Relaxed structures from a DFT study of Cd on Si's site in Si3N4 (P31c)

They can include metastable forms and reference structures, such as a clean host or a free molecule. Learned potentials proposed many of the starting structures, and made any amorphous part.

A periodic cell (CdN48Si35, charge -3, atomic moments summing to 0.4 μB), relaxed in r2SCAN:
84
Lattice="3.8763 -6.7139 5.6197 -7.7525 0 5.6197 -3.8763 -6.7139 -5.6197" pbc="T T T"
N -3.895 -6.734 -3.989
N -2.653 -8.851 -2.635
N -6.347 -6.715 -2.61
N -2.63 -4.637 -2.605
N -1.564 -11.131 -1.351
N -5.133 -9.278 -1.361
N -8.814 -6.39 -1.318
N -1.048 -6.4 -1.284
N -1.187 -2.601 -1.294
Si -3.571 -8.502 -1.194
N -3.857 -6.8 -1.177
N -5.452 -4.571 -1.237
Si -5.492 -6.25 -1.141
Si -2.592 -5.617 -1.146
Si -6.25 -9.578 -0.072
Si -8.051 -7.279 -0.05
Si -1.384 -10.021 -0.01
Si -0.197 -7.231 0.006
Si -2.359 -2.867 -0.037
N -2.777 -9.15 0.085
N -6.441 -6.783 0.17
N -2.697 -4.538 0.181
N -1.154 -10.863 1.526
N -5.705 -9.012 1.465
N -8.832 -7.008 1.494
N -0.845 -6.874 1.484
N -5.071 -3.849 1.453
N -1.699 -2.303 1.479
Si 0.309 -11.753 1.63
Si -10.34 -7.853 1.618
Si -5.612 -7.272 1.618
N -4.2 -6.44 1.561
Si -3.699 -4.887 1.579
Si -1.653 -0.574 1.618
Cd -2.698 -7.909 1.844
N -3.831 -11.149 2.525
N -7.778 -4.459 2.472
N 0.017 -4.415 2.533
Si -6.198 -3.76 2.728
Si -4.098 -12.833 2.793
Si -5.138 -10.008 2.794
Si -8.028 -6.154 2.799
Si -0.181 -6.118 2.779
Si 1.605 -3.811 2.795
Si -9.133 -3.438 2.806
Si -1.384 -3.429 2.764
Si -2.212 -10.627 2.9
N -6.453 -11.265 2.975
N -6.438 -6.748 3.034
N 1.46 -6.652 3.015
N -2.671 -4.564 2.961
N -6.568 -2.092 3.046
N -2.202 -9.104 3.629
N -1.014 -6.328 4.319
N -5.598 -4.41 4.266
Si -6.443 -12.254 4.401
N -5.097 -9.359 4.419
Si -3.596 -8.466 4.411
N -3.869 -6.717 4.391
Si -5.501 -6.155 4.367
Si 2.277 -6.119 4.426
Si -2.583 -5.575 4.372
Si -7.467 -1.689 4.443
N -3.963 -2.243 5.213
N -7.797 -8.943 5.336
N -0.008 -8.869 5.263
Si -1.472 -9.835 5.384
Si -0.227 -7.202 5.588
Si -5.275 -3.296 5.559
Si -6.241 -9.599 5.656
N -6.56 -11.303 5.832
N -6.268 -6.749 5.775
N 1.425 -6.685 5.817
N -2.706 -4.558 5.764
N -6.552 -2.136 5.82
N -2.769 -8.781 5.93
N -1.035 -6.968 7.13
N -5.038 -4.079 7.102
N -5.621 -9.01 7.184
Si -5.503 -7.266 7.236
Si -3.539 -4.967 7.232
Si -2.574 -7.795 7.275
N -3.878 -6.66 7.276
N -3.86 -6.703 10.077

A periodic cell (CdN96Si71, charge -2), relaxed in r2SCAN:
168
Lattice="0 13.4278 0 11.6288 6.7139 0 -3.8763 6.7139 -11.2395" pbc="T T T"
Si -2.318 10.548 -11.23
Si -1.352 16.856 -11.234
N 4.996 17.718 -11.192
N -2.347 13.353 -11.087
N -2.655 8.846 -11.018
N 1.24 11.348 -11.019
N 5.314 13.417 -11.027
N 1.217 15.58 -11.033
N -2.636 18.01 -11.015
N 1.346 20.125 -11.041
N 5.06 22.3 -11.023
N 7.001 20.006 -9.763
N 2.729 9.539 -9.677
N -1.687 11.12 -9.693
N 2.868 13.121 -9.702
N 6.598 16.017 -9.699
N -1.14 16.05 -9.7
N 2.166 17.851 -9.706
N -1.056 19.857 -9.718
N 6.068 24.545 -9.718
Si 1.331 12.318 -9.587
Si -1.61 12.861 -9.604
Si 6.125 12.851 -9.6
N 0.027 13.441 -9.593
N 7.754 13.422 -9.591
Si 0.338 15.138 -9.599
Si 8.064 15.129 -9.596
Si -2.564 19.019 -9.598
Cd 5.151 19.076 -9.578
Si 2.151 19.608 -9.588
N 3.572 20.412 -9.564
Si 4.125 21.94 -9.58
N -0.006 8.962 -8.73
N 3.893 15.663 -8.72
N 7.794 22.439 -8.676
Si -0.264 7.274 -8.415
Si 1.561 9.641 -8.428
Si -1.359 9.996 -8.419
Si 3.671 13.984 -8.424
Si -2.266 16.341 -8.41
Si 5.485 16.297 -8.369
Si 2.553 16.724 -8.428
Si 7.609 20.735 -8.435
Si 6.411 23.423 -8.428
N -2.629 8.824 -8.206
N 1.182 11.317 -8.193
N 5.303 13.425 -8.204
N -2.375 13.499 -8.202
N 1.27 15.548 -8.214
N -2.626 18.027 -8.203
N 1.32 20.103 -8.163
N 5.128 22.287 -8.211
N 5.228 17.86 -7.897
N -1.054 7.031 -6.879
N 2.186 9.015 -6.916
N -1.171 10.815 -6.881
N 6.593 10.832 -6.903
N 2.859 13.728 -6.893
N 6.113 15.66 -6.85
N -1.644 15.758 -6.884
N 2.699 17.53 -6.881
N 6.764 20.48 -6.899
Si 2.253 7.266 -6.822
Si 0.302 11.736 -6.77
Si 8.082 11.719 -6.794
N 0.026 13.439 -6.756
N 7.762 13.406 -6.78
Si -1.595 14.027 -6.771
Si 6.132 13.959 -6.771
Si 1.339 14.56 -6.787
Si 9.049 14.555 -6.775
N 3.889 20.114 -6.774
Si 5.203 21.246 -6.821
Si 4.212 18.392 -6.714
N 3.868 11.177 -5.942
N 0.004 17.914 -5.919
N 7.736 17.905 -5.908
Si -0.212 6.176 -5.626
Si 2.523 10.135 -5.633
Si 5.446 10.53 -5.638
Si 3.656 12.863 -5.62
Si -1.337 16.88 -5.612
Si 6.374 16.86 -5.621
Si 9.304 17.25 -5.61
Si 1.571 17.255 -5.615
Si 7.533 19.6 -5.626
N 1.432 6.7 -5.41
N 5.086 8.84 -5.423
N 1.247 11.302 -5.396
N 9.007 11.311 -5.415
N 5.296 13.373 -5.392
N 1.217 15.566 -5.397
N 8.955 15.563 -5.389
N 9.189 20.115 -5.402
N 5.083 17.98 -5.284
N -1.152 2.612 -4.098
N -1.024 6.413 -4.096
N 2.722 9.322 -4.097
N 6.062 11.103 -4.108
N 2.854 13.118 -4.087
N 6.599 16.048 -4.064
N 2.182 17.828 -4.078
N 9.942 17.817 -4.083
N 6.732 19.841 -4.08
Si 2.253 6.136 -3.992
N 3.884 6.706 -3.968
Si 4.199 8.403 -3.998
Si 1.324 12.299 -3.973
Si 9.071 12.307 -3.997
Si 6.123 12.836 -3.967
N 0.006 13.42 -3.966
N 7.751 13.424 -3.979
Si 0.318 15.126 -3.977
Si 8.061 15.126 -3.962
Si 10.003 19.55 -3.977
Si 5.206 19.013 -3.932
N 0.005 8.95 -3.131
N 7.764 8.95 -3.105
N 3.881 15.671 -3.106
Si -0.219 7.26 -2.812
Si 7.544 7.264 -2.807
Si 1.578 9.594 -2.818
Si 9.346 9.6 -2.809
Si 6.396 9.987 -2.827
Si 3.662 13.981 -2.808
Si 5.459 16.317 -2.788
Si 2.528 16.706 -2.799
Si 10.275 16.683 -2.808
N 8.942 11.279 -2.653
N 1.436 6.749 -2.615
N 5.129 8.818 -2.615
N 1.221 11.281 -2.593
N 5.307 13.46 -2.588
N 1.252 15.542 -2.597
N 9.005 15.519 -2.58
N 9.177 20.136 -2.594
N 5.109 18.007 -2.543
N 2.718 4.098 -1.268
N 6.744 7.04 -1.271
N 2.197 9.027 -1.286
N 10.051 8.978 -1.341
N 6.509 10.857 -1.341
N 2.824 13.724 -1.298
N 10.622 13.728 -1.285
N 6.072 15.742 -1.25
N 10.478 17.514 -1.284
Si 4.186 5.025 -1.155
N 3.913 6.728 -1.194
Si 2.288 7.292 -1.204
Si 10.022 7.275 -1.185
Si 5.214 7.853 -1.177
Si 0.324 11.708 -1.168
Si 8.055 11.669 -1.204
N 0.015 13.402 -1.163
N 7.76 13.396 -1.154
Si 1.307 14.553 -1.17
Si 6.13 13.997 -1.136
Si 9.077 14.524 -1.134
N 7.764 17.934 -0.356
N -0.007 4.47 -0.309
N 3.853 11.188 -0.31
Si 7.548 6.181 -0.001
Si 10.258 10.117 -0.019
Si 5.445 10.564 -0.01
Si 3.612 12.873 -0.015
Si 11.479 12.895 0
Si 6.403 16.92 -0.009
Si 9.322 17.255 -0.013

A periodic cell (CdN96Si71, charge +2), relaxed in r2SCAN:
168
Lattice="0 13.4278 0 11.6288 6.7139 0 -3.8763 6.7139 -11.2395" pbc="T T T"
Si -1.363 16.853 -11.234
Si 1.53 17.23 -11.235
Si 7.523 19.673 -11.2
N -2.943 8.957 -11.092
N -2.39 13.339 -11.085
N 1.408 20.104 -11.054
N 1.236 11.304 -11.019
N 5.296 13.389 -11.021
N 1.196 15.551 -11.032
N -2.634 18.021 -11.004
N 5.094 22.277 -11.044
N 4.521 19.536 -10.883
N 3.853 20.073 -9.886
N -1.745 11.13 -9.666
N 2.853 13.084 -9.708
N 6.607 16.031 -9.651
N -1.148 16.053 -9.696
N 2.152 17.792 -9.717
N -1.039 19.868 -9.722
N 6.916 19.894 -9.669
N 2.74 22.733 -9.718
N 6.054 24.537 -9.718
Si 1.32 12.296 -9.599
Si 6.107 12.83 -9.594
Si -1.616 12.901 -9.602
N 0.017 13.424 -9.601
N 7.751 13.401 -9.579
Si 0.32 15.125 -9.593
Si -2.547 19.007 -9.579
Si 2.186 19.497 -9.625
Si 4.242 21.852 -9.62
Si 8.058 15.068 -9.5
N 0.023 8.949 -8.772
N 3.822 15.607 -8.785
N 7.795 22.485 -8.729
Si 7.579 20.822 -8.458
Si -0.205 7.266 -8.438
Si 1.601 9.598 -8.434
Si -1.296 9.986 -8.42
Si 3.642 13.934 -8.427
Si 5.341 16.275 -8.411
Si -2.255 16.365 -8.394
Si 2.514 16.684 -8.426
Cd 7.338 18.132 -8.371
Si 6.407 23.447 -8.424
N -2.599 8.838 -8.199
N 1.204 11.28 -8.218
N 5.298 13.433 -8.211
N -2.409 13.515 -8.204
N 1.23 15.536 -8.203
N 5.107 17.901 -8.179
N -2.608 18.047 -8.162
N 1.448 20.168 -8.244
N 5.15 22.251 -8.233
N -1.002 7.035 -6.9
N 2.199 9.022 -6.906
N -1.152 10.812 -6.9
N 6.596 10.832 -6.89
N 2.844 13.719 -6.894
N 6.063 15.696 -6.897
N -1.669 15.767 -6.862
N 2.704 17.523 -6.913
Si 4.221 18.407 -6.86
N 3.898 20.132 -6.896
N 6.778 20.501 -6.903
Si 2.275 7.286 -6.809
Si 0.329 11.731 -6.785
Si 8.081 11.73 -6.753
N 0.015 13.426 -6.773
N 7.769 13.429 -6.771
Si -1.597 14.037 -6.77
Si 6.126 13.978 -6.78
Si 9.09 14.539 -6.76
Si 1.323 14.552 -6.78
Si 5.213 21.253 -6.815
N 7.745 17.918 -6.026
N 3.876 11.185 -5.927
N -0.005 17.916 -5.919
Si -0.206 6.173 -5.617
Si 2.527 10.147 -5.621
Si 5.45 10.538 -5.619
Si 3.647 12.868 -5.618
Si -1.349 16.89 -5.581
Si 6.357 16.855 -5.635
Si 1.572 17.261 -5.631
Si 9.338 17.251 -5.623
Si 7.543 19.646 -5.614
N 1.44 6.694 -5.429
N 5.091 8.845 -5.423
N 1.244 11.304 -5.399
N 5.293 13.391 -5.401
N 1.199 15.573 -5.401
N 8.957 15.575 -5.403
N 5.114 18.038 -5.408
N 9.19 20.128 -5.403
N 8.984 11.314 -5.34
N -1.019 6.421 -4.082
N 2.728 9.338 -4.088
N 6.069 11.112 -4.074
N 2.829 13.132 -4.094
N 6.598 16.074 -4.094
N 2.185 17.841 -4.096
N 9.923 17.834 -4.098
N 6.737 19.841 -4.091
N -1.159 2.654 -4.042
Si 2.26 6.145 -4.005
N 3.886 6.726 -4.015
Si 4.199 8.421 -3.995
Si 1.309 12.305 -3.981
Si 6.109 12.849 -3.981
N -0.004 13.436 -3.966
N 7.744 13.437 -3.962
Si 0.304 15.14 -3.985
Si 8.064 15.145 -3.972
Si 5.193 19.03 -3.999
Si 10.002 19.564 -3.984
Si 9.082 12.33 -3.935
N 0.012 8.971 -3.142
N 7.776 8.97 -3.076
N 3.86 15.686 -3.146
Si -0.197 7.286 -2.821
Si 7.533 7.268 -2.805
Si 1.584 9.612 -2.815
Si 9.333 9.637 -2.758
Si 6.404 9.98 -2.81
Si 3.62 14.005 -2.836
Si 5.43 16.35 -2.837
Si 2.517 16.72 -2.829
Si 10.286 16.708 -2.822
N 1.442 6.751 -2.623
N 5.135 8.823 -2.601
N 1.219 11.3 -2.587
N 5.251 13.459 -2.614
N 1.232 15.563 -2.596
N 9.008 15.559 -2.601
N 5.083 18.026 -2.607
N 9.163 20.139 -2.6
N 8.979 11.342 -2.465
N 7.673 13.544 -1.357
N 2.724 4.099 -1.279
N 6.733 7.019 -1.276
N 2.187 9.025 -1.279
N 9.966 8.978 -1.266
N 2.831 13.79 -1.263
N 10.625 13.761 -1.292
N 6.001 15.78 -1.288
N 10.472 17.527 -1.286
Si 4.212 5.023 -1.179
N 3.898 6.713 -1.193
Si 9.982 7.221 -1.183
Si 2.275 7.292 -1.206
Si 5.203 7.83 -1.177
N 6.587 10.804 -1.246
Si 0.323 11.71 -1.162
Si 7.924 11.848 -1.186
N -0.003 13.413 -1.158
Si 6.016 14.074 -1.205
Si 1.284 14.547 -1.21
Si 9.103 14.56 -1.179
N -0.051 4.536 -0.322
N 3.853 11.191 -0.329
N 7.748 17.895 -0.329
Si 10.841 9.76 -0.058
Si 1.581 3.971 -0.019
Si 7.525 6.15 -0.002
Si 3.628 12.874 -0.018
Si 6.397 16.87 -0.004
Si 9.322 17.255 -0.017

A periodic cell (CdN96Si71, charge -1, atomic moments summing to 0.7 μB), relaxed in r2SCAN:
168
Lattice="0 13.4278 0 11.6288 6.7139 0 -3.8763 6.7139 -11.2395" pbc="T T T"
Si -2.314 10.549 -11.229
Si -1.35 16.86 -11.234
N 5.007 17.724 -11.184
N -2.345 13.357 -11.087
N -2.653 8.848 -11.016
N 1.24 11.348 -11.02
N 5.316 13.415 -11.027
N 1.217 15.577 -11.034
N -2.632 18.015 -11.013
N 1.36 20.131 -11.032
N 5.06 22.302 -11.02
N 6.996 20.03 -9.774
N 2.718 9.512 -9.686
N -1.686 11.122 -9.694
N 2.87 13.12 -9.703
N 6.601 16.014 -9.698
N -1.138 16.055 -9.7
N 2.171 17.843 -9.706
N -1.049 19.857 -9.714
N 6.066 24.547 -9.716
Si 1.331 12.322 -9.59
Si -1.608 12.861 -9.606
Si 6.128 12.854 -9.599
N 0.027 13.442 -9.598
N 7.758 13.423 -9.587
Si 0.336 15.137 -9.6
Si 8.07 15.128 -9.594
Si -2.561 19.02 -9.595
Cd 5.19 19.045 -9.564
Si 2.123 19.576 -9.587
N 3.604 20.385 -9.571
Si 4.143 21.981 -9.578
N -0.007 8.968 -8.733
N 3.894 15.659 -8.722
N 7.798 22.445 -8.676
Si -0.267 7.286 -8.417
Si 1.554 9.647 -8.427
Si -1.362 10.001 -8.418
Si 3.671 13.978 -8.422
Si -2.261 16.346 -8.408
Si 5.488 16.276 -8.371
Si 2.551 16.709 -8.425
Si 7.616 20.743 -8.438
Si 6.422 23.433 -8.428
N -2.626 8.825 -8.203
N 1.187 11.321 -8.195
N 5.307 13.428 -8.202
N -2.375 13.5 -8.204
N 1.268 15.545 -8.214
N -2.623 18.031 -8.197
N 1.338 20.127 -8.172
N 5.13 22.289 -8.211
N 5.234 17.85 -7.896
N -1.045 7.035 -6.88
N 2.185 9.024 -6.916
N -1.169 10.817 -6.881
N 6.594 10.834 -6.9
N 2.861 13.73 -6.891
N -1.644 15.76 -6.883
N 2.695 17.53 -6.885
N 6.765 20.479 -6.905
Si 2.24 7.285 -6.81
Si 0.303 11.738 -6.77
Si 8.084 11.721 -6.787
N 0.026 13.44 -6.759
N 7.766 13.408 -6.767
Si -1.594 14.028 -6.771
Si 6.134 13.959 -6.766
Si 1.338 14.558 -6.785
Si 9.054 14.557 -6.771
N 6.112 15.661 -6.848
N 3.883 20.122 -6.838
Si 5.217 21.255 -6.818
Si 4.201 18.384 -6.719
N 3.869 11.181 -5.942
N 0.004 17.916 -5.922
N 7.738 17.907 -5.912
Si -0.216 6.174 -5.623
Si 2.522 10.145 -5.629
Si 5.446 10.536 -5.637
Si 3.656 12.866 -5.617
Si -1.337 16.88 -5.609
Si 6.381 16.862 -5.622
Si 1.566 17.253 -5.613
Si 9.308 17.253 -5.609
Si 7.539 19.602 -5.628
N 1.432 6.699 -5.41
N 5.084 8.842 -5.426
N 1.246 11.306 -5.396
N 9.007 11.314 -5.407
N 5.298 13.375 -5.387
N 1.217 15.566 -5.396
N 8.956 15.565 -5.385
N 9.19 20.117 -5.403
N 5.085 17.989 -5.297
N -1.15 2.617 -4.094
N -1.023 6.414 -4.094
N 2.721 9.326 -4.098
N 6.062 11.103 -4.106
N 2.854 13.119 -4.086
N 6.599 16.052 -4.066
N 2.183 17.828 -4.08
N 9.942 17.819 -4.082
N 6.733 19.845 -4.085
Si 2.252 6.134 -3.991
N 3.884 6.708 -3.999
Si 4.198 8.41 -3.999
Si 1.323 12.302 -3.972
Si 9.074 12.308 -3.989
Si 6.121 12.835 -3.963
N 0.006 13.423 -3.966
N 7.751 13.426 -3.95
Si 0.318 15.127 -3.976
Si 8.061 15.132 -3.959
Si 10.004 19.552 -3.977
Si 5.211 19.018 -3.937
N 0.005 8.953 -3.131
N 7.766 8.952 -3.105
N 3.881 15.672 -3.111
Si -0.216 7.265 -2.814
Si 7.547 7.265 -2.808
Si 1.579 9.599 -2.818
Si 9.347 9.6 -2.807
Si 6.399 9.984 -2.829
Si 3.658 13.983 -2.809
Si 5.455 16.322 -2.795
Si 2.527 16.706 -2.801
Si 10.277 16.688 -2.808
N 1.438 6.752 -2.616
N 5.13 8.818 -2.617
N 1.222 11.285 -2.591
N 8.941 11.283 -2.641
N 5.304 13.458 -2.583
N 1.254 15.542 -2.596
N 9.003 15.524 -2.574
N 5.106 18.011 -2.552
N 9.178 20.137 -2.594
N 2.719 4.098 -1.27
N 6.745 7.04 -1.274
N 2.201 9.031 -1.286
N 10.049 8.979 -1.338
N 6.512 10.853 -1.338
N 2.831 13.73 -1.293
N 10.622 13.729 -1.287
N 6.067 15.746 -1.255
N 10.48 17.514 -1.282
Si 4.184 5.026 -1.159
N 3.914 6.729 -1.206
Si 2.29 7.298 -1.205
Si 10.023 7.274 -1.185
Si 5.217 7.85 -1.18
Si 0.327 11.712 -1.166
Si 8.05 11.662 -1.195
N 0.018 13.405 -1.161
Si 1.309 14.556 -1.168
N 7.754 13.403 -1.096
Si 6.119 14.008 -1.144
Si 9.088 14.532 -1.134
N 7.762 17.932 -0.351
N -0.005 4.473 -0.303
N 3.858 11.193 -0.307
Si 7.549 6.183 -0.002
Si 10.268 10.112 -0.02
Si 5.442 10.554 -0.016
Si 3.613 12.877 -0.013
Si 11.485 12.898 -0.005
Si 6.398 16.923 -0.016
Si 9.325 17.265 -0.013

A periodic cell (CdN96Si71, charge -4), relaxed in r2SCAN:
168
Lattice="0 13.4278 0 11.6288 6.7139 0 -3.8763 6.7139 -11.2395" pbc="T T T"
Si -2.317 10.551 -11.231
N 5.011 17.776 -11.195
Si 5.371 23.918 -11.213
N -2.359 13.366 -11.083
N -2.64 8.859 -11.016
N 1.208 11.343 -11.014
N 5.209 13.581 -11.041
N 1.202 15.578 -11.036
N 1.337 20.116 -11.049
N 4.981 22.252 -11.024
N -2.621 18.054 -10.93
Si 6.282 12.698 -9.905
N 7.006 19.999 -9.753
N 2.706 9.53 -9.674
N -1.691 11.132 -9.692
N 2.84 13.123 -9.718
N 6.61 16.047 -9.713
N -1.164 16.061 -9.711
N 2.148 17.839 -9.706
N -1.004 19.863 -9.692
N 5.806 11.007 -9.599
Si 1.315 12.328 -9.59
Si -1.623 12.872 -9.604
N 0.01 13.45 -9.598
Si 0.314 15.15 -9.604
Si 8.075 15.152 -9.584
Cd 5.149 19.093 -9.552
Si 2.125 19.592 -9.588
Si 4.091 21.916 -9.562
N 7.837 13.471 -9.489
Si -2.507 19.052 -9.52
N 3.544 20.387 -9.546
N -0.009 8.978 -8.71
N 3.89 15.646 -8.737
N 7.762 22.449 -8.655
Si 3.742 13.94 -8.47
Si -0.251 7.292 -8.397
Si 1.556 9.653 -8.415
Si -1.359 10.02 -8.403
Si -2.287 16.345 -8.414
Si 5.481 16.274 -8.385
Si 2.554 16.702 -8.437
Si 7.599 20.743 -8.425
Si 6.336 23.392 -8.382
N 5.368 13.4 -8.313
N -2.63 8.868 -8.183
N 1.169 11.325 -8.198
N -2.384 13.508 -8.198
N 1.252 15.554 -8.22
N -2.61 18.026 -8.154
N 5.1 22.209 -8.181
N 1.319 20.103 -8.149
N 5.205 17.837 -7.904
N -1.059 7.044 -6.873
N 2.183 9.012 -6.911
N -1.173 10.835 -6.867
N 6.589 10.802 -6.867
N 2.877 13.721 -6.928
Si 6.124 13.918 -6.859
N 6.116 15.639 -6.869
N -1.658 15.755 -6.887
N 2.688 17.51 -6.885
N 6.763 20.456 -6.889
Si 2.251 7.263 -6.811
Si 0.309 11.749 -6.763
Si 8.065 11.712 -6.776
N 0.028 13.448 -6.77
N 7.766 13.397 -6.757
Si -1.594 14.026 -6.768
Si 1.356 14.552 -6.805
Si 9.034 14.562 -6.775
Si 5.195 21.207 -6.79
Si 4.2 18.363 -6.713
N 3.877 20.084 -6.746
N 3.859 11.164 -5.931
N -0.005 17.917 -5.927
N 7.734 17.888 -5.902
Si -0.223 6.178 -5.623
Si 2.505 10.133 -5.613
Si 5.431 10.52 -5.62
Si 3.645 12.861 -5.632
Si 6.371 16.833 -5.631
Si -1.346 16.88 -5.621
Si 1.558 17.248 -5.621
Si 9.311 17.252 -5.589
Si 7.541 19.581 -5.622
N 1.421 6.698 -5.404
N 5.084 8.822 -5.408
N 1.253 11.319 -5.413
N 8.999 11.306 -5.402
N 5.294 13.364 -5.433
N 1.213 15.561 -5.41
N 8.953 15.565 -5.383
N 9.193 20.099 -5.403
N 5.079 17.958 -5.287
N -1.161 2.616 -4.11
N -1.033 6.401 -4.092
N 2.699 9.288 -4.102
N 6.04 11.111 -4.098
N 2.844 13.143 -4.108
N 6.591 16.042 -4.065
N 2.174 17.828 -4.087
N 9.935 17.814 -4.058
N 6.721 19.83 -4.091
Si 2.241 6.134 -3.985
N 3.877 6.693 -3.962
Si 4.172 8.398 -3.995
Si 9.053 12.314 -4
Si 6.104 12.85 -3.994
N 0.003 13.424 -3.984
N 7.736 13.428 -3.986
Si 0.313 15.116 -3.986
Si 8.059 15.126 -3.96
Si 10.014 19.547 -3.962
Si 1.319 12.265 -3.92
Si 5.197 19.001 -3.939
N 0.012 8.928 -3.145
N 7.736 8.956 -3.131
N 3.873 15.678 -3.114
Si -0.225 7.261 -2.81
Si 7.522 7.268 -2.821
Si 9.319 9.618 -2.838
Si 1.556 9.673 -2.806
Si 6.373 9.989 -2.827
Si 3.638 13.983 -2.819
Si 5.45 16.314 -2.79
Si 2.517 16.706 -2.806
Si 10.316 16.678 -2.782
N 8.903 11.286 -2.666
N 1.421 6.722 -2.602
N 5.103 8.826 -2.615
N 1.228 11.284 -2.602
N 5.292 13.47 -2.604
N 9.01 15.506 -2.591
N 1.241 15.555 -2.606
N 9.157 20.166 -2.612
N 5.1 18.005 -2.547
N 10.011 9.05 -1.366
N 2.711 4.104 -1.278
N 6.702 7.034 -1.301
N 2.176 9.03 -1.284
N 6.503 10.838 -1.33
N 2.817 13.747 -1.295
N 10.606 13.724 -1.282
Si 4.175 5.03 -1.16
N 3.892 6.73 -1.196
Si 2.27 7.308 -1.204
Si 9.966 7.359 -1.197
Si 5.188 7.855 -1.184
Si 8.036 11.674 -1.206
N 7.734 13.392 -1.169
N -0.048 13.495 -1.188
Si 1.282 14.553 -1.178
N 6.05 15.744 -1.247
N 10.422 17.403 -1.232
Si 6.112 13.997 -1.146
Si 9.055 14.517 -1.148
Si 11.45 18.598 -0.501
N 7.726 17.949 -0.365
N -0.001 4.482 -0.315
N 3.838 11.19 -0.317
Si 7.528 6.211 -0.011
Si 10.253 10.147 -0.027
Si 2.473 10.177 -0.019
Si 5.42 10.559 -0.011
Si 3.595 12.874 -0.023
Si 11.471 12.9 0
Si 6.382 16.928 -0.005
